Relaxed structures: Ag2CO3

Shear strain was applied to Ag2CO3 between [001] and [010]. The strain is the decrease of the right angle between them, in hundredths of a radian. Only the atoms relaxed in the strained cells.

Ag2CO3 (P21/m), relaxed in r2SCAN+rVV10+SOC (our DFT code):
{"group": "P2_1/m", "cell": {"a": 3.106, "b": 9.593, "c": 4.864, "beta": 91.82}, "sites": [["Ag", "4f", 0.234, 0.573, 0.1995], ["C", "2e", 0.2218, 0.25, 0.2835], ["O", "2e", 0.0573, 0.25, 0.0351], ["O", "4f", 0.3045, 0.1342, 0.4058]]}

Ag2CO3 (P21/m), relaxed in vdW-DF (SIESTA):
{"group": "P2_1/m", "cell": {"a": 3.36, "b": 9.907, "c": 5.035, "beta": 93.03}, "sites": [["Ag", "4f", 0.2273, 0.5742, 0.2044], ["C", "2e", 0.225, 0.25, 0.2782], ["O", "2e", 0.0716, 0.25, 0.0285], ["O", "4f", 0.3033, 0.1351, 0.4009]]}

Ag2CO3 (P21/m), +0.75% shear strain between [001] and [010], relaxed in r2SCAN (our DFT code):
{"group": "P-1", "cell": {"a": 3.18, "b": 4.903, "c": 9.643, "alpha": 89.57, "beta": 89.97, "gamma": 86.41}, "sites": [["Ag", "2i", 0.2358, 0.7992, 0.429], ["Ag", "2i", 0.2362, 0.7994, 0.0722], ["C", "2i", 0.2034, 0.7149, 0.7505], ["O", "2i", 0.0268, 0.9605, 0.7499], ["O", "2i", 0.2905, 0.5931, 0.8661], ["O", "2i", 0.2913, 0.5936, 0.6357]]}

Ag2CO3 (P21/m), +0.75% shear strain between [001] and [010], relaxed in PBEsol (our DFT code):
{"group": "P-1", "cell": {"a": 3.14, "b": 4.948, "c": 9.584, "alpha": 89.57, "beta": 89.96, "gamma": 84.28}, "sites": [["Ag", "2i", 0.2451, 0.8011, 0.4313], ["Ag", "2i", 0.2454, 0.801, 0.0698], ["C", "2i", 0.1824, 0.7158, 0.7506], ["O", "2i", 0.0153, 0.04, 0.25], ["O", "2i", 0.2783, 0.5944, 0.8671], ["O", "2i", 0.279, 0.5948, 0.6348]]}

Ag2CO3 (P21/m), +0.75% shear strain between [001] and [010], relaxed in r2SCAN+rVV10+SOC (our DFT code):
{"group": "P-1", "cell": {"a": 3.106, "b": 4.866, "c": 9.593, "alpha": 89.57, "beta": 89.97, "gamma": 88.14}, "sites": [["Ag", "2i", 0.2344, 0.8005, 0.4277], ["Ag", "2i", 0.2346, 0.8007, 0.0734], ["C", "2i", 0.2209, 0.7163, 0.7505], ["O", "2i", 0.0558, 0.9646, 0.7499], ["O", "2i", 0.3034, 0.5939, 0.8667], ["O", "2i", 0.3041, 0.5942, 0.6351]]}

Ag2CO3 (P21/m), +0.75% shear strain between [001] and [010], relaxed in HSE06 (our DFT code):
{"group": "P-1", "cell": {"a": 3.44, "b": 4.985, "c": 9.676, "alpha": 89.57, "beta": 89.95, "gamma": 82.24}, "sites": [["Ag", "2i", 0.2166, 0.7857, 0.4278], ["Ag", "2i", 0.2175, 0.7856, 0.0733], ["C", "2i", 0.1973, 0.722, 0.7505], ["O", "2i", 0.0078, 0.9635, 0.75], ["O", "2i", 0.2897, 0.6013, 0.8651], ["O", "2i", 0.2908, 0.6021, 0.6367]]}

Ag2CO3 (P21/m), +0.75% shear strain between [001] and [010], relaxed in HISS (our DFT code):
{"group": "P-1", "cell": {"a": 3.395, "b": 4.92, "c": 9.642, "alpha": 89.57, "beta": 89.96, "gamma": 83.59}, "sites": [["Ag", "2i", 0.2135, 0.7808, 0.4257], ["Ag", "2i", 0.2143, 0.7808, 0.0754], ["C", "2i", 0.2011, 0.7212, 0.7505], ["O", "2i", 0.0167, 0.9626, 0.75], ["O", "2i", 0.2911, 0.6005, 0.8649], ["O", "2i", 0.2921, 0.6013, 0.6368]]}

Ag2CO3 (P21/m), +0.75% shear strain between [001] and [010], relaxed in vdW-DF (SIESTA):
{"group": "P-1", "cell": {"a": 3.359, "b": 5.037, "c": 9.909, "alpha": 89.57, "beta": 89.97, "gamma": 86.92}, "sites": [["Ag", "2i", 0.2267, 0.7955, 0.4264], ["Ag", "2i", 0.2273, 0.7953, 0.0746], ["C", "2i", 0.2246, 0.722, 0.7504], ["O", "2i", 0.0701, 0.9714, 0.7499], ["O", "2i", 0.3025, 0.5988, 0.8656], ["O", "2i", 0.3042, 0.5998, 0.6359]]}

Ag2CO3 (P21/m), +1.5% shear strain between [001] and [010], relaxed in r2SCAN (our DFT code):
{"group": "P-1", "cell": {"a": 3.18, "b": 4.903, "c": 9.643, "alpha": 89.14, "beta": 89.93, "gamma": 86.41}, "sites": [["Ag", "2i", 0.2356, 0.7992, 0.4295], ["Ag", "2i", 0.2364, 0.7994, 0.0727], ["C", "2i", 0.2033, 0.715, 0.7511], ["O", "2i", 0.0267, 0.9606, 0.7498], ["O", "2i", 0.29, 0.593, 0.8671], ["O", "2i", 0.2916, 0.5939, 0.6367]]}

Ag2CO3 (P21/m), +1.5% shear strain between [001] and [010], relaxed in PBEsol (our DFT code):
{"group": "P-1", "cell": {"a": 3.14, "b": 4.948, "c": 9.585, "alpha": 89.14, "beta": 89.91, "gamma": 84.28}, "sites": [["Ag", "2i", 0.2448, 0.801, 0.4319], ["Ag", "2i", 0.2455, 0.8009, 0.0703], ["C", "2i", 0.1819, 0.716, 0.7511], ["O", "2i", 0.0158, 0.0399, 0.25], ["O", "2i", 0.2773, 0.5942, 0.8681], ["O", "2i", 0.2789, 0.5952, 0.6357]]}

Ag2CO3 (P21/m), +1.5% shear strain between [001] and [010], relaxed in r2SCAN+rVV10+SOC (our DFT code):
{"group": "P-1", "cell": {"a": 3.106, "b": 4.866, "c": 9.593, "alpha": 89.14, "beta": 89.94, "gamma": 88.14}, "sites": [["Ag", "2i", 0.2343, 0.8004, 0.4283], ["Ag", "2i", 0.2348, 0.8007, 0.074], ["C", "2i", 0.2209, 0.7164, 0.751], ["O", "2i", 0.0559, 0.9648, 0.7497], ["O", "2i", 0.3029, 0.5938, 0.8676], ["O", "2i", 0.3044, 0.5944, 0.6361]]}

Ag2CO3 (P21/m), +1.5% shear strain between [001] and [010], relaxed in HSE06 (our DFT code):
{"group": "P-1", "cell": {"a": 3.44, "b": 4.985, "c": 9.676, "alpha": 89.14, "beta": 89.9, "gamma": 82.24}, "sites": [["Ag", "2i", 0.2162, 0.7857, 0.4284], ["Ag", "2i", 0.2181, 0.7856, 0.0739], ["C", "2i", 0.1973, 0.7221, 0.7511], ["O", "2i", 0.0079, 0.9636, 0.75], ["O", "2i", 0.2891, 0.6009, 0.866], ["O", "2i", 0.2912, 0.6026, 0.6376]]}

Ag2CO3 (P21/m), +1.5% shear strain between [001] and [010], relaxed in HISS (our DFT code):
{"group": "P-1", "cell": {"a": 3.395, "b": 4.92, "c": 9.642, "alpha": 89.14, "beta": 89.91, "gamma": 83.59}, "sites": [["Ag", "2i", 0.2136, 0.7809, 0.4263], ["Ag", "2i", 0.2148, 0.7808, 0.076], ["C", "2i", 0.2001, 0.721, 0.751], ["O", "2i", 0.0157, 0.9624, 0.75], ["O", "2i", 0.2897, 0.5998, 0.8658], ["O", "2i", 0.2917, 0.6016, 0.6376]]}

Ag2CO3 (P21/m), +1.5% shear strain between [001] and [010], relaxed in vdW-DF (SIESTA):
{"group": "P-1", "cell": {"a": 3.359, "b": 5.037, "c": 9.909, "alpha": 89.14, "beta": 89.94, "gamma": 86.92}, "sites": [["Ag", "2i", 0.2267, 0.7957, 0.427], ["Ag", "2i", 0.2277, 0.7952, 0.0751], ["C", "2i", 0.2241, 0.7218, 0.7508], ["O", "2i", 0.0701, 0.9713, 0.7498], ["O", "2i", 0.301, 0.5982, 0.8664], ["O", "2i", 0.3043, 0.6, 0.6367]]}

Ag2CO3 (P21/m), +2.25% shear strain between [001] and [010], relaxed in r2SCAN (our DFT code):
{"group": "P-1", "cell": {"a": 3.18, "b": 4.903, "c": 9.644, "alpha": 88.71, "beta": 89.9, "gamma": 86.41}, "sites": [["Ag", "2i", 0.2354, 0.7991, 0.4301], ["Ag", "2i", 0.2366, 0.7994, 0.0732], ["C", "2i", 0.2033, 0.7151, 0.7516], ["O", "2i", 0.0266, 0.9607, 0.7498], ["O", "2i", 0.2897, 0.5929, 0.868], ["O", "2i", 0.292, 0.5942, 0.6376]]}

Ag2CO3 (P21/m), +2.25% shear strain between [001] and [010], relaxed in PBEsol (our DFT code):
{"group": "P-1", "cell": {"a": 3.14, "b": 4.948, "c": 9.585, "alpha": 88.71, "beta": 89.87, "gamma": 84.28}, "sites": [["Ag", "2i", 0.2446, 0.801, 0.4324], ["Ag", "2i", 0.2457, 0.8009, 0.0709], ["C", "2i", 0.1818, 0.7161, 0.7517], ["O", "2i", 0.016, 0.0397, 0.25], ["O", "2i", 0.277, 0.5941, 0.869], ["O", "2i", 0.2792, 0.5955, 0.6367]]}

Ag2CO3 (P21/m), +2.25% shear strain between [001] and [010], relaxed in r2SCAN+rVV10+SOC (our DFT code):
{"group": "P-1", "cell": {"a": 3.106, "b": 4.866, "c": 9.593, "alpha": 88.71, "beta": 89.91, "gamma": 88.14}, "sites": [["Ag", "2i", 0.2341, 0.8002, 0.4289], ["Ag", "2i", 0.2349, 0.8008, 0.0746], ["C", "2i", 0.2209, 0.7166, 0.7516], ["O", "2i", 0.0559, 0.965, 0.7496], ["O", "2i", 0.3026, 0.5938, 0.8686], ["O", "2i", 0.3048, 0.5947, 0.637]]}

Ag2CO3 (P21/m), +2.25% shear strain between [001] and [010], relaxed in HSE06 (our DFT code):
{"group": "P-1", "cell": {"a": 3.44, "b": 4.985, "c": 9.677, "alpha": 88.71, "beta": 89.85, "gamma": 82.24}, "sites": [["Ag", "2i", 0.2156, 0.7857, 0.429], ["Ag", "2i", 0.2186, 0.7855, 0.0745], ["C", "2i", 0.1972, 0.7222, 0.7516], ["O", "2i", 0.0078, 0.9638, 0.75], ["O", "2i", 0.2886, 0.6006, 0.8669], ["O", "2i", 0.2917, 0.6031, 0.6385]]}

Ag2CO3 (P21/m), +2.25% shear strain between [001] and [010], relaxed in HISS (our DFT code):
{"group": "P-1", "cell": {"a": 3.395, "b": 4.921, "c": 9.642, "alpha": 88.71, "beta": 89.87, "gamma": 83.59}, "sites": [["Ag", "2i", 0.2134, 0.7809, 0.4269], ["Ag", "2i", 0.2151, 0.7807, 0.0765], ["C", "2i", 0.2001, 0.7211, 0.7515], ["O", "2i", 0.0156, 0.9626, 0.75], ["O", "2i", 0.2892, 0.5994, 0.8666], ["O", "2i", 0.2923, 0.6021, 0.6385]]}

Ag2CO3 (P21/m), +2.25% shear strain between [001] and [010], relaxed in vdW-DF (SIESTA):
{"group": "P-1", "cell": {"a": 3.359, "b": 5.037, "c": 9.909, "alpha": 88.71, "beta": 89.9, "gamma": 86.92}, "sites": [["Ag", "2i", 0.2266, 0.7958, 0.4275], ["Ag", "2i", 0.2279, 0.7951, 0.0756], ["C", "2i", 0.2243, 0.7219, 0.7513], ["O", "2i", 0.0704, 0.9715, 0.7496], ["O", "2i", 0.3002, 0.5979, 0.8673], ["O", "2i", 0.3053, 0.6004, 0.6376]]}
